Relaxed structures: InGa2N2As

One point defect at a time was put into InGa2N2As: Ga vacancy (next to 1 N); As vacancy; In-on-As antisite. The perfect cell has 24 atoms. Its lattice was held, and the atoms relaxed.

InGa2N2As (P3m1), relaxed in rMS-RPBEl (VASP):
{"group": "P3m1", "cell": {"a": 3.589, "c": 8.942}, "sites": [["As", "1c", "2/3", "1/3", 0.9254], ["Ga", "1a", 0, 0, 0.3293], ["Ga", "1b", "1/3", "2/3", 0.0519], ["In", "1c", "2/3", "1/3", 0.6285], ["N", "1a", 0, 0, 0.5466], ["N", "1b", "1/3", "2/3", 0.2684]]}

InGa2N2As (P3m1), relaxed in LDA (CP2K):
{"group": "P3m1", "cell": {"a": 3.534, "c": 8.816}, "sites": [["As", "1c", "2/3", "1/3", 0.924], ["Ga", "1a", 0, 0, 0.3297], ["Ga", "1b", "1/3", "2/3", 0.0506], ["In", "1c", "2/3", "1/3", 0.6283], ["N", "1a", 0, 0, 0.548], ["N", "1b", "1/3", "2/3", 0.2694]]}

A neutral Ga vacancy (next to 1 N) in InGa2N2As (P3m1), 24-atom cell, relaxed in r2SCAN (our DFT code):
{"group": "P3m1", "cell": {"a": 7.134, "c": 8.851}, "sites": [["As", "1c", "2/3", "1/3", 0.9188], ["As", "3d", 0.1364, 0.2728, 0.9302], ["Ga", "1b", "1/3", "2/3", 0.3306], ["Ga", "3d", 0.0063, 0.5032, 0.0505], ["Ga", "3d", 0.3135, 0.1567, 0.3273], ["In", "1c", "2/3", "1/3", 0.6157], ["In", "3d", 0.1662, 0.3323, 0.6303], ["N", "1a", 0, 0, 0.2811], ["N", "1b", "1/3", "2/3", 0.5495], ["N", "3d", 0.0052, 0.5026, 0.2665], ["N", "3d", 0.3336, 0.1668, 0.5464]]}

A neutral Ga vacancy (next to 1 N) in InGa2N2As (P3m1), 24-atom cell, relaxed in PBEsol (our DFT code):
{"group": "P3m1", "cell": {"a": 7.105, "c": 8.864}, "sites": [["As", "1a", 0, 0, 0.9173], ["As", "3d", 0.0673, 0.5337, 0.9304], ["Ga", "1c", "2/3", "1/3", 0.3318], ["Ga", "3d", 0.1761, 0.3523, 0.3265], ["Ga", "3d", 0.3422, 0.1711, 0.0508], ["In", "1a", 0, 0, 0.6153], ["In", "3d", 0.0014, 0.5007, 0.6315], ["N", "1b", "1/3", "2/3", 0.2774], ["N", "1c", "2/3", "1/3", 0.551], ["N", "3d", 0.1668, 0.3336, 0.5458], ["N", "3d", 0.338, 0.169, 0.2671]]}

A neutral Ga vacancy (next to 1 N) in InGa2N2As (P3m1), 24-atom cell, relaxed in rMS-RPBEl (VASP):
{"group": "P3m1", "cell": {"a": 7.178, "c": 8.942}, "sites": [["As", "1c", "2/3", "1/3", 0.9183], ["As", "3d", 0.1332, 0.2664, 0.9296], ["Ga", "1b", "1/3", "2/3", 0.3289], ["Ga", "3d", 0.0079, 0.5039, 0.0514], ["Ga", "3d", 0.3119, 0.156, 0.3287], ["In", "1c", "2/3", "1/3", 0.6168], ["In", "3d", 0.1664, 0.3328, 0.6313], ["N", "1a", 0, 0, 0.2786], ["N", "1b", "1/3", "2/3", 0.5483], ["N", "3d", 0.0047, 0.5023, 0.2659], ["N", "3d", 0.3335, 0.1667, 0.5458]]}

A neutral Ga vacancy (next to 1 N) in InGa2N2As (P3m1), 24-atom cell, relaxed in LDA (CP2K):
{"group": "P3m1", "cell": {"a": 7.068, "c": 8.816}, "sites": [["As", "1c", "2/3", "1/3", 0.9176], ["As", "3d", 0.1331, 0.2661, 0.9307], ["Ga", "1b", "1/3", "2/3", 0.3316], ["Ga", "3d", 0.0089, 0.5044, 0.0499], ["Ga", "3d", 0.3151, 0.1575, 0.3263], ["In", "1c", "2/3", "1/3", 0.6161], ["In", "3d", 0.166, 0.332, 0.6322], ["N", "1a", 0, 0, 0.2774], ["N", "1b", "1/3", "2/3", 0.5511], ["N", "3d", 0.0045, 0.5022, 0.2668], ["N", "3d", 0.3329, 0.1665, 0.5459]]}

A neutral As vacancy in InGa2N2As (P3m1), 24-atom cell, relaxed in r2SCAN (our DFT code):
{"group": "P3m1", "cell": {"a": 7.134, "c": 8.851}, "sites": [["As", "3d", 0.5022, 0.0044, 0.9285], ["Ga", "1b", "1/3", "2/3", 0.0468], ["Ga", "1c", "2/3", "1/3", 0.3242], ["Ga", "3d", 0.1669, 0.3338, 0.3313], ["Ga", "3d", 0.2902, 0.1451, 0.047], ["In", "1a", 0, 0, 0.6295], ["In", "3d", 0.5007, 0.0014, 0.6306], ["N", "1b", "1/3", "2/3", 0.2681], ["N", "1c", "2/3", "1/3", 0.5436], ["N", "3d", 0.1672, 0.3345, 0.55], ["N", "3d", 0.3282, 0.1641, 0.2673]]}

A neutral As vacancy in InGa2N2As (P3m1), 24-atom cell, relaxed in PBEsol (our DFT code):
{"group": "P3m1", "cell": {"a": 7.105, "c": 8.864}, "sites": [["As", "3d", 0.5047, 0.0094, 0.9279], ["Ga", "1b", "1/3", "2/3", 0.0476], ["Ga", "1c", "2/3", "1/3", 0.3225], ["Ga", "3d", 0.1666, 0.3332, 0.3313], ["Ga", "3d", 0.2773, 0.1386, 0.0475], ["In", "1a", 0, 0, 0.6284], ["In", "3d", 0.501, 0.002, 0.6308], ["N", "1b", "1/3", "2/3", 0.2683], ["N", "1c", "2/3", "1/3", 0.5425], ["N", "3d", 0.1672, 0.3345, 0.5505], ["N", "3d", 0.3283, 0.1641, 0.2676]]}

A neutral As vacancy in InGa2N2As (P3m1), 24-atom cell, relaxed in LDA (CP2K):
{"group": "P3m1", "cell": {"a": 7.068, "c": 8.816}, "sites": [["As", "3d", 0.5053, 0.0107, 0.9283], ["Ga", "1b", "1/3", "2/3", 0.0465], ["Ga", "1c", "2/3", "1/3", 0.3221], ["Ga", "3d", 0.1665, 0.3331, 0.3313], ["Ga", "3d", 0.2746, 0.1373, 0.0469], ["In", "1a", 0, 0, 0.6303], ["In", "3d", 0.501, 0.002, 0.6313], ["N", "1b", "1/3", "2/3", 0.2677], ["N", "1c", "2/3", "1/3", 0.5424], ["N", "3d", 0.1672, 0.3345, 0.5506], ["N", "3d", 0.328, 0.164, 0.2673]]}

A neutral In-on-As antisite in InGa2N2As (P3m1), 24-atom cell, relaxed in r2SCAN (our DFT code):
{"group": "P3m1", "cell": {"a": 7.134, "c": 8.851}, "sites": [["As", "3d", 0.5015, 0.0031, 0.925], ["Ga", "1b", "1/3", "2/3", 0.0436], ["Ga", "1c", "2/3", "1/3", 0.3392], ["Ga", "3d", 0.1706, 0.3412, 0.3278], ["Ga", "3d", 0.3398, 0.1699, 0.0638], ["In", "1a", 0, 0, 0.6064], ["In", "1a", 0, 0, 0.9013], ["In", "3d", 0.0014, 0.5007, 0.6273], ["N", "1b", "1/3", "2/3", 0.2612], ["N", "1c", "2/3", "1/3", 0.5556], ["N", "3d", 0.1707, 0.3414, 0.5421], ["N", "3d", 0.34, 0.17, 0.2782]]}

A neutral In-on-As antisite in InGa2N2As (P3m1), 24-atom cell, relaxed in PBEsol (our DFT code):
{"group": "P3m1", "cell": {"a": 7.105, "c": 8.864}, "sites": [["As", "3d", 0.5019, 0.0038, 0.9238], ["Ga", "1b", "1/3", "2/3", 0.044], ["Ga", "1c", "2/3", "1/3", 0.3392], ["Ga", "3d", 0.1705, 0.341, 0.3276], ["Ga", "3d", 0.3385, 0.1692, 0.0648], ["In", "1a", 0, 0, 0.6053], ["In", "1a", 0, 0, 0.8993], ["In", "3d", 0.0014, 0.5007, 0.6275], ["N", "1b", "1/3", "2/3", 0.2614], ["N", "1c", "2/3", "1/3", 0.5556], ["N", "3d", 0.1707, 0.3413, 0.5423], ["N", "3d", 0.3394, 0.1697, 0.2791]]}

A neutral In-on-As antisite in InGa2N2As (P3m1), 24-atom cell, relaxed in LDA (CP2K):
{"group": "P3m1", "cell": {"a": 7.068, "c": 8.816}, "sites": [["As", "3d", 0.5019, 0.0039, 0.9241], ["Ga", "1b", "1/3", "2/3", 0.0431], ["Ga", "1c", "2/3", "1/3", 0.3389], ["Ga", "3d", 0.1704, 0.3407, 0.3275], ["Ga", "3d", 0.338, 0.169, 0.0638], ["In", "1a", 0, 0, 0.6068], ["In", "1a", 0, 0, 0.9002], ["In", "3d", 0.0015, 0.5007, 0.6281], ["N", "1b", "1/3", "2/3", 0.2611], ["N", "1c", "2/3", "1/3", 0.5556], ["N", "3d", 0.1706, 0.3411, 0.5425], ["N", "3d", 0.3392, 0.1696, 0.2786]]}
